Relaxed structures: GaAl5P6

In GaAl5P6, every P atom was replaced by N, As or Sb. Each began in the structure of GaAl5P6, and the atoms and the lattice relaxed within its symmetry.

GaAl5P6 (P3m1), relaxed in PBEsol (VASP):
{"group": "P3m1", "cell": {"a": 3.866, "c": 18.928}, "sites": [["Al", "1a", 0, 0, 0.5006], ["Al", "1a", 0, 0, 0.9997], ["Al", "1b", "1/3", "2/3", 0.1667], ["Al", "1c", "2/3", "1/3", 0.3336], ["Al", "1c", "2/3", "1/3", 0.8329], ["Ga", "1b", "1/3", "2/3", 0.6667], ["P", "1a", 0, 0, 0.3753], ["P", "1a", 0, 0, 0.8746], ["P", "1b", "1/3", "2/3", 0.0415], ["P", "1b", "1/3", "2/3", 0.542], ["P", "1c", "2/3", "1/3", 0.2084], ["P", "1c", "2/3", "1/3", 0.708]]}

GaAl5As6 (P3m1), relaxed in PBEsol (VASP):
{"group": "P3m1", "cell": {"a": 4.017, "c": 19.66}, "sites": [["Al", "1a", 0, 0, 0.5004], ["Al", "1a", 0, 0, 0.9999], ["Al", "1b", "1/3", "2/3", 0.1667], ["Al", "1c", "2/3", "1/3", 0.3335], ["Al", "1c", "2/3", "1/3", 0.8332], ["As", "1a", 0, 0, 0.3752], ["As", "1a", 0, 0, 0.8747], ["As", "1b", "1/3", "2/3", 0.0416], ["As", "1b", "1/3", "2/3", 0.5417], ["As", "1c", "2/3", "1/3", 0.2084], ["As", "1c", "2/3", "1/3", 0.7082], ["Ga", "1b", "1/3", "2/3", 0.6665]]}

GaAl5Sb6 (P3m1), relaxed in PBEsol (VASP):
{"group": "P3m1", "cell": {"a": 4.359, "c": 21.306}, "sites": [["Al", "1a", 0, 0, 0.5009], ["Al", "1a", 0, 0, 0.9997], ["Al", "1b", "1/3", "2/3", 0.1667], ["Al", "1c", "2/3", "1/3", 0.3337], ["Al", "1c", "2/3", "1/3", 0.8327], ["Ga", "1b", "1/3", "2/3", 0.6667], ["Sb", "1a", 0, 0, 0.3755], ["Sb", "1a", 0, 0, 0.8744], ["Sb", "1b", "1/3", "2/3", 0.0414], ["Sb", "1b", "1/3", "2/3", 0.5424], ["Sb", "1c", "2/3", "1/3", 0.2084], ["Sb", "1c", "2/3", "1/3", 0.7075]]}

GaAl5As6 (P3m1), held on the lattice of GaAl5P6, relaxed in PBEsol (VASP):
{"group": "P3m1", "cell": {"a": 3.866, "c": 18.928}, "sites": [["Al", "1a", 0, 0, 0.5005], ["Al", "1a", 0, 0, 0.9998], ["Al", "1b", "1/3", "2/3", 0.1667], ["Al", "1c", "2/3", "1/3", 0.3335], ["Al", "1c", "2/3", "1/3", 0.8331], ["As", "1a", 0, 0, 0.3753], ["As", "1a", 0, 0, 0.8747], ["As", "1b", "1/3", "2/3", 0.0415], ["As", "1b", "1/3", "2/3", 0.5418], ["As", "1c", "2/3", "1/3", 0.2084], ["As", "1c", "2/3", "1/3", 0.7081], ["Ga", "1b", "1/3", "2/3", 0.6666]]}
